Trigonal RbGeCl3 from first principles

RbGeCl3 was derived from RbPbCl3 (R-3) by replacing Pb by Ge.

How was it computed?
The geometry is from HSE06 (VASP, 520 eV cutoff) under symmetry constraints. Single-point runs followed with G0W0@r2SCAN (VASP). Values from r2SCAN (VASP) follow a separate relaxation.

Computing times, on virtual CPUs of a shared Intel Xeon server
Method | k-points | One run
HSE06 (VASP) | 2×2×2 | 4.9 min on 4 CPUs
r2SCAN (VASP) | 5×5×5 | 3.5 min on 6 CPUs
r2SCAN+D3(BJ) (VASP) | 5×5×5 | 12 min on 2 CPUs
mBEEF (VASP) | 5×5×5 | 13 min on 2 CPUs
G0W0@r2SCAN (VASP) | 2×2×2 | 44 min on 16 CPUs
evGW0@r2SCAN (VASP) | 2×2×2 | 13 min on 16 CPUs
One run is the wall time to compute the 10-atom cell from scratch, at fixed geometry with those k-points, plus any analysis of its bands, orbitals and charges, which differs between methods. Semilocal runs correct the energies, forces and stresses of HSE06 (VASP) for a coarse k-mesh, and a single run's time leaves them out.

The G0W0@r2SCAN gap is rough, as its basis and k-mesh aren't fully converged. The HSE06 k-mesh is coarse, which can put its gap about 0.05 eV off.

Where are the atoms?
The crystal is trigonal, R-3 (No. 148, hexagonal axes), with a = 8.035 Å, c = 21.088 Å. Its sites are Cl 18f (0.0022, 0.2476, 0.2578); Rb 6c (0, 0, 0.1282); Ge 6c (0, 0, 0.3187). Rb has 6 Cl at 3.29 to 3.37 Å; Ge has 3 Cl at 2.36 Å.

What is known of its stability?
At 0 K, the machine-learned potential PET-OMat-S finds a vibration that is very soft or unstable.

What does the calculation predict?
Property | HSE06 | G0W0@r2SCAN | r2SCAN
Band gap (eV) | 5.15 | 6.86 | 4.48
Formation energy (eV/atom) | −1.348 | n/a | −1.448
Volume per atom (Å³) | 39.31 | n/a | 37.12
Harmonic-mean electron mass (m_e) | 0.916 | n/a | 1.180
Harmonic-mean hole mass (m_e) | n/a | n/a | 4.58

In HSE06 the gap is indirect; the valence edge is mainly Cl p and Ge s. The self-consistent evGW0@r2SCAN in the program VASP gives a band gap of 6.98 eV.

What has been measured?
A sample of this composition has been made, with a cell that fits P21/m (Messer, 1978).